Relaxed structures: AgAlS2

One point defect at a time was put into AgAlS2: Ag-on-Al antisite; S vacancy. The perfect cell has 32 atoms. Its lattice was held, and the atoms relaxed.

A neutral Ag-on-Al antisite in AgAlS2 (I-42d), 32-atom cell, spin-polarized, relaxed in PBE (VASP):
{"group": "I-4", "cell": {"a": 8.117, "c": 21.007}, "sites": [["Ag", "2a", 0, 0, 0], ["Ag", "4e", 0, 0, 0.2425], ["Ag", "4f", 0, 0.5, 0.5055], ["Ag", "8g", 0.2466, 0.7529, 0.6279], ["Al", "2b", 0, 0, 0.5], ["Al", "2c", 0, 0.5, 0.25], ["Al", "2d", 0, 0.5, 0.75], ["Al", "8g", 0.2421, 0.2495, 0.6261], ["S", "8g", 0.0171, 0.7552, 0.931], ["S", "8g", 0.0194, 0.2644, 0.6917], ["S", "8g", 0.0218, 0.7705, 0.4378], ["S", "8g", 0.0244, 0.2758, 0.1859]]}

A neutral S vacancy in AgAlS2 (I-42d), 32-atom cell, relaxed in PBE (VASP):
{"group": "C2", "cell": {"a": 11.479, "b": 11.479, "c": 11.97, "beta": 118.65}, "sites": [["Ag", "4c", 0.125, 0.8476, 0.5984], ["Ag", "4c", 0.1877, 0.445, 0.6201], ["Ag", "4c", 0.1945, 0.2001, 0.1308], ["Ag", "4c", 0.2007, 0.6854, 0.1338], ["Al", "4c", 0.0547, 0.4468, 0.8675], ["Al", "4c", 0.0642, 0.9449, 0.8777], ["Al", "4c", 0.0645, 0.1866, 0.3789], ["Al", "4c", 0.0656, 0.7035, 0.3806], ["S", "2a", 0, 0.0528, 0], ["S", "2a", 0, 0.5486, 0], ["S", "2b", 0, 0.2944, 0.5], ["S", "4c", 0.099, 0.573, 0.7433], ["S", "4c", 0.0997, 0.053, 0.7364], ["S", "4c", 0.1032, 0.8189, 0.2457], ["S", "4c", 0.1127, 0.3193, 0.2624], ["S", "4c", 0.245, 0.3427, 0.9909], ["S", "4c", 0.2461, 0.5899, 0.4926]]}
